Crystal record: Cd2AgIn (F-43m)

Cd2AgIn was modelled from Li2AgIn (F-43m) by replacing Li by Cd.

How was it computed?
Structure relaxed by PBEsol in the program VASP. Relaxed separately: the machine-learned potential PET-OMat-S and r2SCAN (VASP).

Computing times, on virtual CPUs of a shared Intel Xeon server
Method | k-points | One run
PBEsol (VASP) | 10×10×10 | 44 s on 1 CPU
r2SCAN (VASP) | 10×10×10 | 3 min on 2 CPUs
PET-OMat-S | n/a | under 1 s on 1 CPU
One run is the wall time to compute the 4-atom cell from scratch, at fixed geometry with those k-points, plus any analysis of its bands, orbitals and charges, which differs between methods.

A machine-learned potential finds that this structure, once disturbed, distorts and gains at least 54 meV per atom. The Fermi velocity is from interpolated bands, which at times puts it 10 to 20% too low. The density of states is a broadened average over interpolated bands, and can be 20% or more from the value at the Fermi level itself.

What does the calculation predict?
Property | PBEsol | PET-OMat-S | r2SCAN
Formation energy (eV/atom) | 0.075 | 0.048 | n/a
Volume per atom (Å³) | 20.80 | 22.41 | 21.53
Density of states at E_F (states/eV per atom) | 0.37 | n/a | 0.35
Highest phonon at Γ (cm⁻¹) | 108 | 96 | 102
Mean Fermi velocity (10⁵ m/s) | 12.8 | n/a | 13.5

It has no band gap in PBEsol.

What is known of its stability?
At 0 K, PBEsol finds it unstable against strain, though PBEsol in the program Quantum ESPRESSO finds no imaginary vibration at the zone centre. In PBEsol it is unstable against its elements.

Where are the atoms?
The crystal is cubic (F-43m). Its primitive cell in POSCAR format:
Cd2AgIn
1.0
0 3.4648 3.4648
3.4648 0 3.4648
3.4648 3.4648 0
Cd Ag In
2 1 1
Direct
0.75 0.75 0.75
0.5 0.5 0.5
0.25 0.25 0.25
0 0 0